Computed properties of AuGaSTe (P3m1)

This crystal was derived from InGaSTe (P3m1; itself made from GaS by substitution) by replacing In by Au.

VASP relaxed the cell in r2SCAN+D3(BJ), with PBE PAW potentials (S, Ga_d, Te, Au), a 520 eV cutoff, Gaussian smearing of 0.1 eV. That geometry also served for the hybrid HSE06+D3(BJ) (VASP). A copy was also relaxed with rev-vdW-DF2 (VASP).

Computing times, on virtual CPUs of a shared Intel Xeon server
Method | k-points | One run
r2SCAN+D3(BJ) (VASP) | 11×11×2 | not given
r2SCAN+D3(BJ) (GPAW) | 11×11×2 | 2.4 min on 4 CPUs
rev-vdW-DF2 (VASP) | 11×11×2 | not given
r2SCAN+rVV10 (VASP) | 11×11×2 | not given
HSE06+D3(BJ) (VASP) | 10×10×2 | not given
One run is the wall time to compute the 8-atom cell from scratch, at fixed geometry with those k-points, plus any analysis of its bands, orbitals and charges, which differs between methods. HSE06+D3(BJ) (VASP) takes its exact exchange from every second k-point along each axis.

A machine-learned potential finds that this structure, once disturbed, distorts and gains at least 127 meV per atom. The formation energy's elemental references include the S8 molecule. HSE06+D3(BJ) tends to make a metal's bands too wide and its moments too large, so a GGA is often nearer to measurement. The density of states is a broadened average over interpolated bands, and can be 20% or more from the value at the Fermi level itself.

The crystal is trigonal (P3m1). Its primitive cell in fractional coordinates:
a, b, c = 4.008, 4.008, 14.655 Å; α, β, γ = 90°, 90°, 120°
S 0.6667 0.3333 0.3729
S 0.6667 0.3333 0.1235
Ga 0.3333 0.6667 0.3148
Ga 0.6667 0.3333 0.6772
Au 0.6667 0.3333 0.8445
Au 0.3333 0.6667 0.1447
Te 0.3333 0.6667 0.9332
Te 0.3333 0.6667 0.5892

Property | r2SCAN+D3(BJ) | HSE06+D3(BJ) | rev-vdW-DF2
Formation energy (eV/atom) | −0.117 | n/a | −0.091
Volume per atom (Å³) | 25.49 | n/a | 25.97
Density of states at E_F (states/eV per atom) | 0.35 | 0.26 | 0.42

It has no band gap in r2SCAN+D3(BJ). It has none in HSE06+D3(BJ) either.